Relaxed structures: Ga3AlP3Sb

In Ga3AlP3Sb, one Ga atom in 12 (site 1 of 3) was replaced by Mg or Zn. All runs used one cell of 32 atoms, in which the atoms and the lattice relaxed.

Mg substituting for Ga (site 1 of 3) in Ga3AlP3Sb (P3m1), 1 in 12, spin-polarized, relaxed in PBEsol (VASP):
{"group": "P3m1", "cell": {"a": 7.885, "c": 13.27}, "sites": [["Al", "1b", "1/3", "2/3", 0.5198], ["Al", "3d", 0.335, 0.1675, 0.5258], ["Ga", "1a", 0, 0, 0.7603], ["Ga", "1b", "1/3", "2/3", 0.9967], ["Ga", "3d", 0.0016, 0.5008, 0.7596], ["Ga", "3d", 0.3362, 0.1681, 0.995], ["Ga", "3d", 0.5036, 0.0071, 0.2244], ["Mg", "1a", 0, 0, 0.2306], ["P", "1a", 0, 0, 0.9386], ["P", "1b", "1/3", "2/3", 0.1764], ["P", "1b", "1/3", "2/3", 0.6983], ["P", "3d", 0.0017, 0.5009, 0.937], ["P", "3d", 0.3348, 0.1674, 0.7029], ["P", "3d", 0.3404, 0.1702, 0.1718], ["Sb", "1a", 0, 0, 0.4375], ["Sb", "3d", 0.5014, 0.0028, 0.4281]]}

Zn substituting for Ga (site 1 of 3) in Ga3AlP3Sb (P3m1), 1 in 12, spin-polarized, relaxed in PBEsol (VASP):
{"group": "P3m1", "cell": {"a": 7.845, "c": 13.213}, "sites": [["Al", "1b", "1/3", "2/3", 0.5208], ["Al", "3d", 0.328, 0.164, 0.5236], ["Ga", "1a", 0, 0, 0.7608], ["Ga", "1b", "1/3", "2/3", 0.9964], ["Ga", "3d", 0.0007, 0.5003, 0.7594], ["Ga", "3d", 0.3345, 0.1673, 0.997], ["Ga", "3d", 0.5029, 0.0057, 0.226], ["P", "1a", 0, 0, 0.9391], ["P", "1b", "1/3", "2/3", 0.1763], ["P", "1b", "1/3", "2/3", 0.6994], ["P", "3d", 0.0004, 0.5002, 0.9378], ["P", "3d", 0.3305, 0.1652, 0.1753], ["P", "3d", 0.3333, 0.1666, 0.7016], ["Sb", "1a", 0, 0, 0.4251], ["Sb", "3d", 0.5014, 0.0029, 0.4289], ["Zn", "1a", 0, 0, 0.225]]}
